Relaxed structures: AgInTe2

In AgInTe2, every In atom was replaced by Ga or Y. Each began in the structure of AgInTe2, and the atoms and the lattice relaxed within its symmetry.

AgInTe2 (R3m), relaxed in r2SCAN+SOC (our DFT code):
{"group": "R3m", "cell": {"a": 4.621, "c": 22.27}, "sites": [["Ag", "3a", 0, 0, 0.0001], ["In", "3a", 0, 0, 0.4814], ["Te", "3a", 0, 0, 0.359], ["Te", "3a", 0, 0, 0.8689]]}

AgInTe2 (R3m), relaxed in MS0 (VASP):
{"group": "R3m", "cell": {"a": 4.576, "c": 22.098}, "sites": [["Ag", "3a", 0, 0, 0.0007], ["In", "3a", 0, 0, 0.5185], ["Te", "3a", 0, 0, 0.1295], ["Te", "3a", 0, 0, 0.642]]}

AgInTe2 (R3m), relaxed in HSE03 (our DFT code):
{"group": "R3m", "cell": {"a": 4.624, "c": 22.382}, "sites": [["Ag", "3a", 0, 0, 0.9999], ["In", "3a", 0, 0, 0.519], ["Te", "3a", 0, 0, 0.1316], ["Te", "3a", 0, 0, 0.6401]]}

AgInTe2 (R3m), relaxed in HSE06 (our DFT code):
{"group": "R3m", "cell": {"a": 4.618, "c": 22.367}, "sites": [["Ag", "3a", 0, 0, 0.0001], ["In", "3a", 0, 0, 0.481], ["Te", "3a", 0, 0, 0.3601], ["Te", "3a", 0, 0, 0.8683]]}

AgInTe2 (R3m), relaxed in vdW-DF-cx (SIESTA):
{"group": "R3m", "cell": {"a": 4.619, "c": 21.898}, "sites": [["Ag", "3a", 0, 0, 0.002], ["In", "3a", 0, 0, 0.4813], ["Te", "3a", 0, 0, 0.3556], ["Te", "3a", 0, 0, 0.8705]]}

AgGaTe2 (R3m), relaxed in MS0 (VASP):
{"group": "R3m", "cell": {"a": 4.446, "c": 21.4}, "sites": [["Ag", "3a", 0, 0, 0.9965], ["Ga", "3a", 0, 0, 0.4828], ["Te", "3a", 0, 0, 0.3636], ["Te", "3a", 0, 0, 0.8666]]}

AgGaTe2 (R3m), relaxed in HSE03 (our DFT code):
{"group": "R3m", "cell": {"a": 4.484, "c": 21.779}, "sites": [["Ag", "3a", 0, 0, 0.9956], ["Ga", "3a", 0, 0, 0.4826], ["Te", "3a", 0, 0, 0.3662], ["Te", "3a", 0, 0, 0.8651]]}

AgGaTe2 (R3m), relaxed in vdW-DF-cx (SIESTA):
{"group": "R3m", "cell": {"a": 4.497, "c": 21.407}, "sites": [["Ag", "3a", 0, 0, 0.9974], ["Ga", "3a", 0, 0, 0.4833], ["Te", "3a", 0, 0, 0.3625], ["Te", "3a", 0, 0, 0.8663]]}

AgYTe2 (R3m), relaxed in PBEsol (our DFT code):
{"group": "R3m", "cell": {"a": 4.649, "c": 21.727}, "sites": [["Ag", "3a", 0, 0, 0.971], ["Te", "3a", 0, 0, 0.1348], ["Te", "3a", 0, 0, 0.6582], ["Y", "3a", 0, 0, 0.5266]]}

AgYTe2 (R3m), relaxed in r2SCAN+SOC (our DFT code):
{"group": "R3m", "cell": {"a": 4.754, "c": 22.497}, "sites": [["Ag", "3a", 0, 0, 0.0263], ["Te", "3a", 0, 0, 0.347], ["Te", "3a", 0, 0, 0.8613], ["Y", "3a", 0, 0, 0.4747]]}

AgYTe2 (R3m), relaxed in MS0 (VASP):
{"group": "R3m", "cell": {"a": 4.702, "c": 23.147}, "sites": [["Ag", "3a", 0, 0, 0.0278], ["Te", "3a", 0, 0, 0.3481], ["Te", "3a", 0, 0, 0.8607], ["Y", "3a", 0, 0, 0.4727]]}

AgYTe2 (R3m), relaxed in HSE03 (our DFT code):
{"group": "R3m", "cell": {"a": 4.786, "c": 22.689}, "sites": [["Ag", "3a", 0, 0, 0.023], ["Te", "3a", 0, 0, 0.3499], ["Te", "3a", 0, 0, 0.8605], ["Y", "3a", 0, 0, 0.476]]}

AgYTe2 (R3m), relaxed in HSE06 (our DFT code):
{"group": "R3m", "cell": {"a": 4.782, "c": 22.736}, "sites": [["Ag", "3a", 0, 0, 0.9766], ["Te", "3a", 0, 0, 0.1398], ["Te", "3a", 0, 0, 0.6501], ["Y", "3a", 0, 0, 0.5242]]}

AgYTe2 (R3m), relaxed in vdW-DF-cx (SIESTA):
{"group": "R3m", "cell": {"a": 4.648, "c": 21.375}, "sites": [["Ag", "3a", 0, 0, 0.0352], ["Te", "3a", 0, 0, 0.3375], ["Te", "3a", 0, 0, 0.865], ["Y", "3a", 0, 0, 0.4717]]}

AgGaTe2 (R3m), held on the lattice of AgInTe2, relaxed in r2SCAN (our DFT code):
{"group": "R3m", "cell": {"a": 4.619, "c": 22.266}, "sites": [["Ag", "3a", 0, 0, 0.0013], ["Ga", "3a", 0, 0, 0.5183], ["Te", "3a", 0, 0, 0.1365], ["Te", "3a", 0, 0, 0.6345]]}

AgGaTe2 (R3m), held on the lattice of AgInTe2, relaxed in PBEsol (our DFT code):
{"group": "R3m", "cell": {"a": 4.57, "c": 21.96}, "sites": [["Ag", "3a", 0, 0, 0.9973], ["Ga", "3a", 0, 0, 0.4827], ["Te", "3a", 0, 0, 0.364], ["Te", "3a", 0, 0, 0.8654]]}

AgGaTe2 (R3m), held on the lattice of AgInTe2, relaxed in r2SCAN+SOC (our DFT code):
{"group": "R3m", "cell": {"a": 4.621, "c": 22.27}, "sites": [["Ag", "3a", 0, 0, 0.0016], ["Ga", "3a", 0, 0, 0.518], ["Te", "3a", 0, 0, 0.1365], ["Te", "3a", 0, 0, 0.6345]]}

AgGaTe2 (R3m), held on the lattice of AgInTe2, relaxed in MS0 (VASP):
{"group": "R3m", "cell": {"a": 4.576, "c": 22.098}, "sites": [["Ag", "3a", 0, 0, 0.0011], ["Ga", "3a", 0, 0, 0.5183], ["Te", "3a", 0, 0, 0.1352], ["Te", "3a", 0, 0, 0.6361]]}

AgGaTe2 (R3m), held on the lattice of AgInTe2, relaxed in HSE03 (our DFT code):
{"group": "R3m", "cell": {"a": 4.624, "c": 22.379}, "sites": [["Ag", "3a", 0, 0, 0.0008], ["Ga", "3a", 0, 0, 0.5188], ["Te", "3a", 0, 0, 0.137], ["Te", "3a", 0, 0, 0.6339]]}

AgGaTe2 (R3m), held on the lattice of AgInTe2, relaxed in HSE06 (our DFT code):
{"group": "R3m", "cell": {"a": 4.617, "c": 22.367}, "sites": [["Ag", "3a", 0, 0, 0.0008], ["Ga", "3a", 0, 0, 0.519], ["Te", "3a", 0, 0, 0.1371], ["Te", "3a", 0, 0, 0.6337]]}

AgGaTe2 (R3m), held on the lattice of AgInTe2, relaxed in vdW-DF-cx (SIESTA):
{"group": "R3m", "cell": {"a": 4.619, "c": 21.897}, "sites": [["Ag", "3a", 0, 0, 0.9984], ["Ga", "3a", 0, 0, 0.4828], ["Te", "3a", 0, 0, 0.3625], ["Te", "3a", 0, 0, 0.8657]]}
